Relaxed structures: HfTa2Nb2C5

In HfTa2Nb2C5, one C atom in 15 (next to 1 Hf, 2 Nb and 3 Ta) was replaced by N, Si or Ge. All runs used one cell of 30 atoms, in which the atoms and the lattice relaxed.

HfTa2Nb2C5 (C2/m), relaxed in PBEsol:
{"group": "C2/m", "cell": {"a": 10.003, "b": 4.472, "c": 7.074, "beta": 134.99}, "sites": [["C", "2c", 0, 0, 0.5], ["C", "4i", 0.1011, 0.5, 0.3], ["C", "4i", 0.1956, 0, 0.0972], ["Hf", "2d", 0, 0.5, 0.5], ["Nb", "4i", 0.1996, 0.5, 0.0991], ["Ta", "4i", 0.0995, 0, 0.3003]]}

HfTa2Nb2C5 (C2/m), relaxed in HSE06:
{"group": "C2/m", "cell": {"a": 10.027, "b": 4.482, "c": 7.09, "beta": 134.99}, "sites": [["C", "2c", 0, 0, 0.5], ["C", "4i", 0.1009, 0.5, 0.2995], ["C", "4i", 0.1952, 0, 0.0969], ["Hf", "2d", 0, 0.5, 0.5], ["Nb", "4i", 0.1995, 0.5, 0.099], ["Ta", "4i", 0.0996, 0, 0.3002]]}

N substituting for C (next to 1 Hf, 2 Nb and 3 Ta) in HfTa2Nb2C5 (C2/m), 1 in 15, relaxed in r2SCAN:
30
Lattice="-5.0221 0 -5.0263 5.0315 0 -5.0358 0.0047 -6.7485 -5.0311" pbc="T T T"
Ta -0.497 -4.502 -11.562
C 1.483 -4.514 -10.547
C -1.455 -4.513 -9.567
Nb 3.522 -4.485 -9.569
Nb -1.504 -2.263 -9.564
Ta 0.513 0 -8.555
C -4.525 -4.493 -8.542
Ta 0.521 -4.439 -8.55
C 0.501 -2.255 -8.546
C 2.513 -4.503 -7.551
Hf -2.497 -4.498 -7.544
Hf 2.53 -2.25 -7.549
C -2.514 -2.246 -7.546
C -0.48 -4.508 -6.554
C 4.547 -2.24 -6.558
Ta -0.502 -2.246 -6.531
C -0.498 0 -6.533
Nb 1.539 0 -5.602
Nb 1.51 -4.486 -5.541
Nb -3.517 -2.263 -5.536
C 1.478 -2.235 -5.516
C -3.54 0 -5.528
C -1.46 -2.236 -4.536
Nb -1.565 0 -4.521
C 3.549 0 -4.546
Ta 0.517 -2.31 -3.518
N 0.505 0 -3.509
C -2.502 0 -2.507
Hf 2.518 0 -2.538
Ta -0.504 0 -1.442

N substituting for C (next to 1 Hf, 2 Nb and 3 Ta) in HfTa2Nb2C5 (C2/m), 1 in 15, relaxed in PBEsol:
30
Lattice="-4.9919 0 -4.9957 4.9993 0 -5.0031 0.0037 -6.7051 -4.9994" pbc="T T T"
Ta -0.497 -4.472 -11.495
C 1.476 -4.481 -10.481
C -1.455 -4.48 -9.509
Nb 3.501 -4.46 -9.508
Nb -1.495 -2.245 -9.504
C -4.5 -4.466 -8.493
Ta 0.515 -4.424 -8.496
C 0.495 -2.239 -8.497
Ta 0.51 0 -8.498
Hf -2.487 -4.469 -7.497
C 2.497 -4.473 -7.502
C -2.498 -2.232 -7.499
Hf 2.509 -2.236 -7.501
C -0.479 -4.478 -6.507
Ta -0.501 -2.234 -6.496
C 4.517 -2.228 -6.511
C -0.494 0 -6.491
Nb 1.522 0 -5.551
Nb 1.501 -4.461 -5.502
Nb -3.494 -2.244 -5.498
C 1.473 -2.224 -5.481
C -3.516 0 -5.49
C -1.459 -2.225 -4.51
Nb -1.537 0 -4.495
C 3.524 0 -4.518
Ta 0.512 -2.281 -3.496
N 0.497 0 -3.493
C -2.489 0 -2.493
Hf 2.502 0 -2.517
Ta -0.507 0 -1.449

N substituting for C (next to 1 Hf, 2 Nb and 3 Ta) in HfTa2Nb2C5 (C2/m), 1 in 15, relaxed in HSE06:
30
Lattice="-5.0013 0 -5.0057 5.0115 0 -5.0159 0.0051 -6.7231 -5.0108" pbc="T T T"
Ta -0.49 -4.483 -11.517
C 1.481 -4.498 -10.503
C -1.453 -4.497 -9.531
Nb 3.507 -4.467 -9.533
Nb -1.5 -2.256 -9.528
C -4.509 -4.477 -8.513
Ta 0.516 -4.426 -8.515
C 0.497 -2.246 -8.518
Ta 0.51 0 -8.522
Hf -2.487 -4.48 -7.514
C 2.503 -4.487 -7.521
C -2.504 -2.236 -7.516
Hf 2.519 -2.243 -7.519
C -0.476 -4.491 -6.521
Ta -0.495 -2.24 -6.506
C 4.53 -2.232 -6.526
C -0.493 0 -6.5
Nb 1.536 0 -5.579
Nb 1.505 -4.468 -5.516
Nb -3.501 -2.255 -5.511
C 1.476 -2.225 -5.492
C -3.521 0 -5.503
C -1.458 -2.227 -4.52
Nb -1.559 0 -4.502
C 3.532 0 -4.531
Ta 0.511 -2.297 -3.504
N 0.5 0 -3.503
C -2.491 0 -2.496
Hf 2.51 0 -2.526
Ta -0.498 0 -1.438

Si substituting for C (next to 1 Hf, 2 Nb and 3 Ta) in HfTa2Nb2C5 (C2/m), 1 in 15, relaxed in r2SCAN:
30
Lattice="-5.0866 0 -5.0945 5.082 0 -5.0899 -0.0023 -6.8271 -5.0922" pbc="T T T"
Ta -0.523 -4.542 -11.699
C 1.493 -4.543 -10.685
C -1.495 -4.545 -9.693
Nb 3.555 -4.534 -9.681
Nb -1.529 -2.293 -9.683
Ta 0.493 0 -8.666
C -4.583 -4.591 -8.646
Ta 0.531 -4.388 -8.642
C 0.502 -2.236 -8.644
Hf -2.521 -4.554 -7.641
C 2.547 -4.539 -7.632
C -2.538 -2.289 -7.635
Hf 2.564 -2.273 -7.639
Hf -2.435 0 -7.6
C -0.498 -4.533 -6.612
Ta -0.521 -2.285 -6.607
C 4.586 -2.294 -6.61
C -0.474 0 -6.612
Nb 1.598 0 -5.733
Nb 1.518 -4.526 -5.607
Nb -3.567 -2.301 -5.609
C 1.495 -2.284 -5.593
C -3.639 0 -5.614
C -1.492 -2.282 -4.6
Nb -1.729 0 -4.643
C 3.573 0 -4.558
Si 0.453 0 -3.6
Ta 0.533 -2.439 -3.55
C -2.542 0 -2.588
Ta -0.528 0 -1.368

Si substituting for C (next to 1 Hf, 2 Nb and 3 Ta) in HfTa2Nb2C5 (C2/m), 1 in 15, relaxed in PBEsol:
30
Lattice="-5.053 0 -5.0613 5.0497 0 -5.058 -0.0017 -6.7837 -5.0597" pbc="T T T"
Ta -0.516 -4.516 -11.624
C 1.489 -4.516 -10.613
C -1.486 -4.519 -9.63
Nb 3.53 -4.51 -9.617
Nb -1.521 -2.274 -9.619
C -4.553 -4.566 -8.594
Ta 0.526 -4.353 -8.588
C 0.498 -2.218 -8.592
Ta 0.493 0 -8.607
Hf -2.503 -4.525 -7.592
C 2.529 -4.512 -7.585
C -2.522 -2.271 -7.586
Hf 2.548 -2.258 -7.59
Hf -2.418 0 -7.547
C -0.492 -4.507 -6.569
Ta -0.514 -2.268 -6.565
C 4.56 -2.276 -6.567
C -0.466 0 -6.562
Nb 1.591 0 -5.7
Nb 1.51 -4.506 -5.572
Nb -3.541 -2.278 -5.574
C 1.491 -2.268 -5.553
C -3.615 0 -5.58
C -1.484 -2.265 -4.57
Nb -1.716 0 -4.621
C 3.541 0 -4.527
Si 0.45 0 -3.58
Ta 0.528 -2.431 -3.528
C -2.518 0 -2.574
Ta -0.537 0 -1.362

Si substituting for C (next to 1 Hf, 2 Nb and 3 Ta) in HfTa2Nb2C5 (C2/m), 1 in 15, relaxed in HSE06:
30
Lattice="-5.0675 0 -5.0741 5.0626 0 -5.0693 -0.0024 -6.8009 -5.0717" pbc="T T T"
Ta -0.519 -4.528 -11.653
C 1.491 -4.527 -10.638
C -1.492 -4.529 -9.655
Nb 3.542 -4.517 -9.645
Nb -1.523 -2.284 -9.647
C -4.568 -4.574 -8.617
Ta 0.526 -4.373 -8.601
C 0.497 -2.227 -8.614
Ta 0.487 0 -8.634
Hf -2.511 -4.535 -7.611
C 2.536 -4.522 -7.601
C -2.529 -2.278 -7.603
Hf 2.554 -2.266 -7.608
Hf -2.429 0 -7.569
C -0.494 -4.515 -6.58
Ta -0.517 -2.272 -6.581
C 4.571 -2.286 -6.578
C -0.469 0 -6.576
Nb 1.603 0 -5.715
Nb 1.511 -4.51 -5.581
Nb -3.554 -2.291 -5.583
C 1.493 -2.274 -5.566
C -3.623 0 -5.592
C -1.489 -2.272 -4.584
Nb -1.733 0 -4.623
C 3.553 0 -4.544
Si 0.447 0 -3.598
Ta 0.528 -2.428 -3.529
C -2.53 0 -2.579
Ta -0.52 0 -1.365

Ge substituting for C (next to 1 Hf, 2 Nb and 3 Ta) in HfTa2Nb2C5 (C2/m), 1 in 15, relaxed in r2SCAN:
30
Lattice="-5.0946 0 -5.1035 5.0912 0 -5.1001 -0.0017 -6.8346 -5.1018" pbc="T T T"
Ta -0.516 -4.552 -11.705
C 1.497 -4.547 -10.704
Nb 3.552 -4.553 -9.697
C -1.491 -4.549 -9.709
Nb -1.541 -2.282 -9.699
C -4.59 -4.599 -8.66
Ta 0.529 -4.363 -8.659
C 0.503 -2.235 -8.658
Ta 0.492 0 -8.686
Hf -2.516 -4.56 -7.66
Hf 2.577 -2.275 -7.658
C 2.549 -4.544 -7.646
C -2.544 -2.291 -7.648
Hf -2.42 0 -7.609
C -0.496 -4.536 -6.628
Ta -0.514 -2.283 -6.603
C 4.597 -2.299 -6.626
C -0.465 0 -6.62
Nb 1.614 0 -5.773
Nb 1.519 -4.544 -5.628
Nb -3.574 -2.291 -5.63
C 1.499 -2.288 -5.602
C -3.652 0 -5.633
Nb -1.766 0 -4.654
C -1.489 -2.286 -4.607
C 3.57 0 -4.56
Ta 0.531 -2.472 -3.557
Ge 0.455 0 -3.61
C -2.542 0 -2.602
Ta -0.528 0 -1.345

Ge substituting for C (next to 1 Hf, 2 Nb and 3 Ta) in HfTa2Nb2C5 (C2/m), 1 in 15, relaxed in PBEsol:
30
Lattice="-5.0604 0 -5.0695 5.0581 0 -5.0672 -0.0012 -6.792 -5.0683" pbc="T T T"
Ta -0.511 -4.525 -11.634
C 1.493 -4.521 -10.63
C -1.484 -4.524 -9.645
Nb 3.53 -4.524 -9.632
Nb -1.529 -2.268 -9.633
C -4.56 -4.576 -8.607
Ta 0.527 -4.331 -8.603
C 0.499 -2.216 -8.606
Ta 0.492 0 -8.624
Hf -2.5 -4.532 -7.607
C 2.532 -4.518 -7.597
C -2.527 -2.274 -7.598
Hf 2.559 -2.26 -7.606
Hf -2.404 0 -7.554
C -0.49 -4.512 -6.582
Ta -0.51 -2.267 -6.566
C 4.569 -2.28 -6.581
C -0.458 0 -6.569
Nb 1.605 0 -5.734
Nb 1.511 -4.518 -5.589
Nb -3.549 -2.274 -5.59
C 1.494 -2.271 -5.561
C -3.627 0 -5.595
C -1.483 -2.268 -4.577
Nb -1.746 0 -4.633
C 3.54 0 -4.529
Ge 0.453 0 -3.588
Ta 0.528 -2.461 -3.534
C -2.518 0 -2.588
Ta -0.539 0 -1.342

Ge substituting for C (next to 1 Hf, 2 Nb and 3 Ta) in HfTa2Nb2C5 (C2/m), 1 in 15, relaxed in HSE06:
30
Lattice="-5.0758 0 -5.0847 5.0713 0 -5.0802 -0.0022 -6.8083 -5.0824" pbc="T T T"
Ta -0.513 -4.539 -11.66
C 1.494 -4.529 -10.659
C -1.489 -4.531 -9.674
Nb 3.538 -4.54 -9.663
Nb -1.536 -2.268 -9.666
Ta 0.485 0 -8.656
C -4.576 -4.581 -8.632
Ta 0.524 -4.348 -8.619
C 0.497 -2.228 -8.63
Hf -2.507 -4.541 -7.631
C 2.537 -4.527 -7.615
C -2.536 -2.281 -7.617
Hf 2.566 -2.267 -7.629
Hf -2.416 0 -7.581
C -0.493 -4.516 -6.597
Ta -0.51 -2.269 -6.578
C 4.581 -2.292 -6.594
C -0.461 0 -6.586
Nb 1.619 0 -5.755
Nb 1.513 -4.53 -5.602
Nb -3.56 -2.279 -5.605
C 1.497 -2.28 -5.576
C -3.635 0 -5.614
C -1.487 -2.277 -4.592
Nb -1.771 0 -4.635
C 3.55 0 -4.549
Ge 0.447 0 -3.61
Ta 0.526 -2.46 -3.537
C -2.531 0 -2.593
Ta -0.517 0 -1.344
